Relaxed structures: TiPtTe4

In TiPtTe4 at 4 GPa, every Pt atom was replaced by Zr or Sn. Each began in the structure of TiPtTe4, and the atoms and the lattice relaxed at 4 GPa within its symmetry.

TiPtTe4 (P2/m), at 4 GPa, relaxed in r2SCAN+D3(BJ) (VASP):
{"group": "P2/m", "cell": {"a": 5.728, "b": 3.885, "c": 6.656, "beta": 90.58}, "sites": [["Pt", "1f", 0, 0.5, 0.5], ["Te", "2m", 0.2599, 0, 0.6619], ["Te", "2n", 0.2793, 0.5, 0.1692], ["Ti", "1a", 0, 0, 0]]}

TiPtTe4 (P2/m), at 4 GPa, relaxed in PBE+D3(BJ) (GPAW):
{"group": "P2/m", "cell": {"a": 5.665, "b": 3.845, "c": 6.528, "beta": 91.0}, "sites": [["Pt", "1f", 0, 0.5, 0.5], ["Te", "2m", 0.2692, 0, 0.6636], ["Te", "2n", 0.2888, 0.5, 0.1664], ["Ti", "1a", 0, 0, 0]]}

TiPtTe4 (P2/m), at 4 GPa, relaxed in LDA (SIESTA):
{"group": "P2/m", "cell": {"a": 5.862, "b": 3.826, "c": 6.347, "beta": 91.9}, "sites": [["Pt", "1f", 0, 0.5, 0.5], ["Te", "2m", 0.2683, 0, 0.6655], ["Te", "2n", 0.2828, 0.5, 0.1678], ["Ti", "1a", 0, 0, 0]]}

TiZrTe4 (P2/m), at 4 GPa, relaxed in r2SCAN+D3(BJ) (VASP):
{"group": "P2/m", "cell": {"a": 6.319, "b": 3.776, "c": 6.574, "beta": 90.1}, "sites": [["Te", "2m", 0.2816, 0, 0.3231], ["Te", "2n", 0.2707, 0.5, 0.8438], ["Ti", "1a", 0, 0, 0], ["Zr", "1f", 0, 0.5, 0.5]]}

TiZrTe4 (P2/m), at 4 GPa, relaxed in PBE+D3(BJ) (GPAW):
{"group": "P2/m", "cell": {"a": 6.257, "b": 3.679, "c": 6.387, "beta": 90.12}, "sites": [["Te", "2m", 0.292, 0, 0.324], ["Te", "2n", 0.2806, 0.5, 0.8436], ["Ti", "1a", 0, 0, 0], ["Zr", "1f", 0, 0.5, 0.5]]}

TiZrTe4 (P2/m), at 4 GPa, relaxed in LDA (SIESTA):
{"group": "P2/m", "cell": {"a": 6.266, "b": 3.684, "c": 6.398, "beta": 90.1}, "sites": [["Te", "2m", 0.2884, 0, 0.3242], ["Te", "2n", 0.2766, 0.5, 0.8434], ["Ti", "1a", 0, 0, 0], ["Zr", "1f", 0, 0.5, 0.5]]}

TiSnTe4 (P2/m), at 4 GPa, relaxed in r2SCAN+D3(BJ) (VASP):
{"group": "P2/m", "cell": {"a": 6.077, "b": 3.791, "c": 7.126, "beta": 92.31}, "sites": [["Sn", "1f", 0, 0.5, 0.5], ["Te", "2m", 0.2786, 0, 0.3119], ["Te", "2n", 0.2691, 0.5, 0.8512], ["Ti", "1a", 0, 0, 0]]}

TiSnTe4 (P2/m), at 4 GPa, relaxed in PBE+D3(BJ) (GPAW):
{"group": "P2/m", "cell": {"a": 5.948, "b": 3.715, "c": 7.13, "beta": 93.38}, "sites": [["Sn", "1f", 0, 0.5, 0.5], ["Te", "2m", 0.29, 0, 0.3097], ["Te", "2n", 0.2765, 0.5, 0.8542], ["Ti", "1a", 0, 0, 0]]}

TiSnTe4 (P2/m), at 4 GPa, relaxed in LDA (SIESTA):
{"group": "P2/m", "cell": {"a": 5.965, "b": 3.708, "c": 7.127, "beta": 93.91}, "sites": [["Sn", "1f", 0, 0.5, 0.5], ["Te", "2m", 0.2906, 0, 0.3091], ["Te", "2n", 0.2726, 0.5, 0.8565], ["Ti", "1a", 0, 0, 0]]}
